Relaxed structures: AuCu3Sn4

Films of AuCu3Sn4 with (010) faces were cut to different thicknesses. Each has the bulk's composition, and bare surfaces. Indices refer to the conventional cell of the ordered crystal (C2/m). On the hexagonal axes of the simpler crystal in which Cu and Au aren't told apart, (010) is of the type {11-20}. The in-plane lattice was held at the bulk's, and all atoms relaxed.

AuCu3Sn4 (C2/m), relaxed in PBEsol:
{"group": "C2/m", "cell": {"a": 12.494, "b": 4.194, "c": 7.221, "beta": 125.1}, "sites": [["Au", "2a", 0, 0, 0], ["Cu", "2d", 0, 0.5, 0.5], ["Cu", "4i", 0.2439, 0.5, 0.7366], ["Sn", "4i", 0.1266, 0, 0.4689], ["Sn", "4i", 0.1338, 0.5, 0.9605]]}

The (010) surface of AuCu3Sn4 (C2/m), 4.2 Å film, relaxed in PBEsol:
16
Lattice="10.222 0 0 -0.0265 7.2228 0 0 0 15.0963" pbc="T T F"
Sn 6.045 1.187 6.138
Sn 4.15 6.036 6.138
Sn 1.515 1.61 6.468
Sn 8.681 5.613 6.468
Cu -0.013 3.611 6.762
Au 5.098 3.611 6.925
Cu 7.633 3.161 7.148
Cu 2.563 4.062 7.148
Cu 7.687 0.451 7.949
Cu 2.509 6.772 7.949
Au 0 0 8.171
Cu 5.111 0 8.335
Sn 3.583 2.001 8.628
Sn 6.613 5.221 8.628
Sn 9.275 2.424 8.958
Sn 0.921 4.798 8.958

The (010) surface of AuCu3Sn4 (C2/m), 6.3 Å film, relaxed in PBEsol:
24
Lattice="10.222 0 0 -0.0265 7.2228 0 0 0 17.1925" pbc="T T F"
Sn 6.329 1.057 6.443
Sn 3.866 6.166 6.443
Au 5.098 3.611 6.547
Sn 1.47 1.322 6.59
Cu 7.669 3.484 6.645
Cu 2.527 3.739 6.645
Sn 8.726 5.901 6.59
Cu -0.013 3.611 6.727
Au 0 0 8.596
Cu 5.111 0 8.596
Cu 7.583 0.069 8.596
Sn 3.813 2.271 8.596
Sn 8.872 2.347 8.596
Sn 1.324 4.876 8.596
Sn 6.383 4.952 8.596
Cu 2.613 7.153 8.596
Cu 7.669 3.484 10.548
Cu -0.013 3.611 10.466
Cu 2.527 3.739 10.548
Sn 1.47 1.322 10.603
Au 5.098 3.611 10.646
Sn 8.726 5.901 10.603
Sn 6.329 1.057 10.75
Sn 3.866 6.166 10.75

The (010) surface of AuCu3Sn4 (C2/m), 8.4 Å film, relaxed in PBEsol:
32
Lattice="10.222 0 0 -0.0265 7.2228 0 0 0 19.2888" pbc="T T F"
Sn 6.392 1.121 6.502
Sn 1.39 1.248 6.491
Au 5.098 3.611 6.53
Sn 8.806 5.975 6.491
Sn 3.804 6.102 6.502
Cu 7.697 3.555 6.618
Cu 2.498 3.668 6.618
Cu -0.013 3.611 6.672
Au 0 0 8.589
Cu 5.111 0 8.617
Cu 7.613 0.044 8.612
Sn 3.762 2.311 8.578
Sn 8.9 2.424 8.613
Sn 1.296 4.799 8.613
Sn 6.434 4.911 8.578
Cu 2.583 7.178 8.612
Sn 6.42 1.187 10.676
Sn 1.336 1.3 10.711
Cu -0.013 3.611 10.672
Au 5.098 3.611 10.7
Cu 7.707 3.567 10.676
Cu 2.488 3.656 10.676
Sn 8.859 5.923 10.711
Sn 3.776 6.035 10.676
Cu 5.111 0 12.617
Cu 7.622 0.057 12.671
Cu 2.573 7.166 12.671
Au 0 0 12.759
Sn 3.708 2.364 12.798
Sn 8.928 2.491 12.786
Sn 1.267 4.732 12.786
Sn 6.488 4.859 12.798

The (010) surface of AuCu3Sn4 (C2/m), 10.5 Å film, relaxed in PBEsol:
40
Lattice="10.222 0 0 -0.0265 7.2228 0 0 0 21.3851" pbc="T T F"
Sn 6.413 1.158 6.548
Sn 1.432 1.302 6.53
Sn 8.764 5.921 6.53
Sn 3.782 6.065 6.548
Au 5.098 3.611 6.571
Cu 7.695 3.533 6.656
Cu -0.013 3.611 6.73
Cu 2.5 3.689 6.656
Au 0 0 8.537
Cu 5.111 0 8.601
Cu 7.615 0.045 8.643
Sn 3.749 2.301 8.589
Sn 8.893 2.407 8.639
Sn 1.303 4.816 8.639
Sn 6.446 4.922 8.589
Cu 2.581 7.177 8.643
Sn 6.389 1.14 10.693
Sn 1.317 1.236 10.693
Cu -0.013 3.611 10.693
Cu 2.492 3.63 10.693
Au 5.098 3.611 10.693
Cu 7.704 3.593 10.693
Sn 8.879 5.987 10.693
Sn 3.807 6.082 10.693
Cu 7.615 0.045 12.743
Sn 8.893 2.407 12.746
Sn 1.303 4.816 12.746
Cu 2.581 7.177 12.743
Au 0 0 12.848
Cu 5.111 0 12.784
Sn 3.749 2.301 12.796
Sn 6.446 4.922 12.796
Cu 7.695 3.533 14.729
Cu -0.013 3.611 14.655
Cu 2.5 3.689 14.729
Sn 6.413 1.158 14.837
Au 5.098 3.611 14.814
Sn 3.782 6.065 14.837
Sn 1.432 1.302 14.855
Sn 8.764 5.921 14.855
